Relaxed structures: Al4As3Sb

One point defect at a time was put into Al4As3Sb: Al vacancy (site 3 of 4); Al interstitial. The perfect cell has 32 atoms. Its lattice was held, and the atoms relaxed.

A neutral Al vacancy (site 3 of 4) in Al4As3Sb (R3m), 32-atom cell, spin-polarized, relaxed in PBE (VASP):
{"group": "R3m", "cell": {"a": 8.282, "c": 40.637}, "sites": [["Al", "3a", 0, 0, 0.2456], ["Al", "3a", 0, 0, 0.499], ["Al", "3a", 0, 0, 0.7509], ["Al", "9b", 0.0002, 0.5001, 0.4984], ["Al", "9b", 0.0046, 0.5023, 0.7503], ["Al", "9b", 0.1678, 0.3355, 0.5805], ["Al", "9b", 0.1699, 0.3397, 0.3369], ["As", "3a", 0, 0, 0.0633], ["As", "3a", 0, 0, 0.5612], ["As", "3a", 0, 0, 0.8123], ["As", "9b", 0.0002, 0.5001, 0.8123], ["As", "9b", 0.0003, 0.5001, 0.0649], ["As", "9b", 0.0006, 0.5003, 0.5599], ["Sb", "3a", 0, 0, 0.3119], ["Sb", "9b", 0.1883, 0.3765, 0.6473]]}

A neutral Al interstitial in Al4As3Sb (R3m), 32-atom cell, relaxed in PBE (VASP):
{"group": "R3m", "cell": {"a": 8.282, "c": 40.637}, "sites": [["Al", "3a", 0, 0, 0.0075], ["Al", "3a", 0, 0, 0.2441], ["Al", "3a", 0, 0, 0.497], ["Al", "3a", 0, 0, 0.7515], ["Al", "3a", 0, 0, 0.9403], ["Al", "9b", 0.0002, 0.5001, 0.498], ["Al", "9b", 0.0079, 0.504, 0.2443], ["Al", "9b", 0.008, 0.504, 0.0056], ["Al", "9b", 0.1675, 0.335, 0.0853], ["As", "3a", 0, 0, 0.0677], ["As", "3a", 0, 0, 0.5577], ["As", "3a", 0, 0, 0.8125], ["As", "9b", 0.0002, 0.5001, 0.8126], ["As", "9b", 0.0004, 0.5002, 0.0662], ["As", "9b", 0.1676, 0.3352, 0.8927], ["Sb", "3a", 0, 0, 0.3104], ["Sb", "9b", 0.0085, 0.5042, 0.3122]]}
